Relaxed structures: Ga4Te2SeS

One point defect at a time was put into Ga4Te2SeS: Se vacancy (site 1 of 2); Se-on-Te antisite (site 3 of 4). The perfect cell has 48 atoms. Its lattice was held, and the atoms relaxed.

Ga4Te2SeS (P3m1), relaxed in PBE+D3(BJ) (GPAW):
{"group": "P3m1", "cell": {"a": 3.9, "c": 32.164}, "sites": [["Ga", "1a", 0, 0, 0.7118], ["Ga", "1a", 0, 0, 0.7879], ["Ga", "1b", "1/3", "2/3", 0.031], ["Ga", "1b", "1/3", "2/3", 0.4656], ["Ga", "1b", "1/3", "2/3", 0.5423], ["Ga", "1b", "1/3", "2/3", 0.9549], ["Ga", "1c", "2/3", "1/3", 0.219], ["Ga", "1c", "2/3", "1/3", 0.2948], ["S", "1c", "2/3", "1/3", 0.4363], ["S", "1c", "2/3", "1/3", 0.5717], ["Se", "1a", 0, 0, 0.9199], ["Se", "1b", "1/3", "2/3", 0.8229], ["Te", "1a", 0, 0, 0.0734], ["Te", "1b", "1/3", "2/3", 0.1766], ["Te", "1b", "1/3", "2/3", 0.3371], ["Te", "1b", "1/3", "2/3", 0.6696]]}

A neutral Se vacancy (site 1 of 2) in Ga4Te2SeS (P3m1), 48-atom cell, relaxed in PBE+D3(BJ) (GPAW):
{"group": "P31m", "cell": {"a": 6.755, "c": 32.164}, "sites": [["Ga", "1a", 0, 0, 0.7152], ["Ga", "1a", 0, 0, 0.7913], ["Ga", "2b", "1/3", "2/3", 0.7165], ["Ga", "2b", "1/3", "2/3", 0.7929], ["Ga", "3c", 0, 0.332, 0.2173], ["Ga", "3c", 0, 0.3327, 0.2933], ["Ga", "3c", 0, 0.6666, 0.4663], ["Ga", "3c", 0, 0.6666, 0.5431], ["Ga", "3c", 0, 0.6937, 0.0266], ["Ga", "3c", 0, 0.7183, 0.949], ["S", "3c", 0, 0.3332, 0.5726], ["S", "3c", 0, 0.3333, 0.4367], ["Se", "2b", "1/3", "2/3", 0.9217], ["Se", "3c", 0, 0.6698, 0.8275], ["Te", "1a", 0, 0, 0.0782], ["Te", "2b", "1/3", "2/3", 0.0643], ["Te", "3c", 0, 0.6648, 0.1748], ["Te", "3c", 0, 0.6649, 0.6737], ["Te", "3c", 0, 0.6663, 0.3357]]}

A neutral Se-on-Te antisite (site 3 of 4) in Ga4Te2SeS (P3m1), 48-atom cell, relaxed in PBE+D3(BJ) (GPAW):
{"group": "P31m", "cell": {"a": 6.755, "c": 32.164}, "sites": [["Ga", "1a", 0, 0, 0.0317], ["Ga", "1a", 0, 0, 0.4646], ["Ga", "1a", 0, 0, 0.5413], ["Ga", "1a", 0, 0, 0.9556], ["Ga", "2b", "1/3", "2/3", 0.0315], ["Ga", "2b", "1/3", "2/3", 0.4646], ["Ga", "2b", "1/3", "2/3", 0.5413], ["Ga", "2b", "1/3", "2/3", 0.9554], ["Ga", "3c", 0, 0.3333, 0.7877], ["Ga", "3c", 0, 0.3333, 0.7116], ["Ga", "3c", 0, 0.6727, 0.2202], ["Ga", "3c", 0, 0.6805, 0.2961], ["S", "3c", 0, 0.6665, 0.5708], ["S", "3c", 0, 0.6672, 0.4353], ["Se", "1a", 0, 0, 0.3337], ["Se", "1a", 0, 0, 0.8228], ["Se", "2b", "1/3", "2/3", 0.8228], ["Se", "3c", 0, 0.3331, 0.9204], ["Te", "1a", 0, 0, 0.1758], ["Te", "1a", 0, 0, 0.6694], ["Te", "2b", "1/3", "2/3", 0.1788], ["Te", "2b", "1/3", "2/3", 0.3372], ["Te", "2b", "1/3", "2/3", 0.6694], ["Te", "3c", 0, 0.3339, 0.074]]}
